Relaxed structures: Mn2PI

In Mn2PI, every Mn atom was replaced by Co or Ni. Each began in the structure of Mn2PI, and the atoms and the lattice relaxed within its symmetry.

Co2PI (P-6m2), held on the lattice of Mn2PI, spin-polarized, relaxed in PBE (VASP):
{"group": "P-6m2", "cell": {"a": 3.706, "c": 6.74}, "sites": [["Co", "2g", 0, 0, 0.3364], ["I", "1c", "1/3", "2/3", 0], ["P", "1f", "2/3", "1/3", 0.5]]}
